Relaxed structures: AgInTe2

Superlattices of AgInTe2 and AgYTe2 were built with (001) interfaces. Each has n planes of In and then n of Y, and n was varied. Each stands free: its atoms and lattice relaxed, so the two kinds of layer share one in-plane lattice. The two pure crystals are given unstrained, in the same structure.

AgInTe2 (I-42d), relaxed in LDA (GPAW):
{"group": "I-42d", "cell": {"a": 6.333, "c": 12.597}, "sites": [["Ag", "4a", 0, 0, 0], ["In", "4b", 0, 0, 0.5], ["Te", "8d", 0.2399, 0.25, 0.125]]}
